Computed properties of Pb7Sn (P3m1)

This crystal was built from Ge7Si (P3m1; itself made from Ge by substitution) by replacing Si by Sn, then replacing Ge by Pb.

Structure relaxed by PBEsol in a DFT program. Relaxed separately: the machine-learned potential PET-OMat-S and r2SCAN.

Computing times, on virtual CPUs of a shared Intel Xeon (Granite Rapids) server
Method | k-points | One run
PBEsol | 9×9×3 | 2.9 min on 1 CPU
r2SCAN | 9×9×3 | 2.3 min on 1 CPU
PET-OMat-S | n/a | under 1 s on 1 CPU
One run is the wall time to compute the 8-atom cell from scratch, at fixed geometry with those k-points, plus any analysis of its bands, orbitals and charges, which differs between methods.

A machine-learned potential finds that this structure, once disturbed, distorts and gains at least 228 meV per atom. The density of states is a broadened average over interpolated bands, and can be 20% or more from the value at the Fermi level itself.

Property | PBEsol | PET-OMat-S | r2SCAN
Formation energy (eV/atom) | 0.300 | 0.261 | 0.172
Volume per atom (Å³) | 40.40 | 42.63 | 41.13
Bulk modulus (GPa) | 31 | n/a | n/a
Density of states at E_F (states/eV per atom) | 0.29 | n/a | 0.24
Shear modulus (GPa) | 9 | n/a | n/a
Highest phonon at Γ (cm⁻¹) | 138 | 129 | n/a

It has no band gap in PBEsol, and the states at the Fermi level are mainly Pb p.

At 0 K, PBEsol finds no imaginary vibration at the zone centre, though PET-OMat-S finds a vibration that is very soft or unstable. In PBEsol it is unstable against its elements.

The crystal is trigonal, P3m1 (No. 156), with a = 4.829 Å, c = 16.000 Å. Its sites are Sn 1a (0, 0, 0.0930); Pb 1a (0, 0, 0.5919), 1a (0, 0, 0.4064), 1a (0, 0, 0.9121), 1b (1/3, 2/3, 0.6577), 1c (2/3, 1/3, 0.3410), 1c (2/3, 1/3, 0.1514), 1b (1/3, 2/3, 0.8465).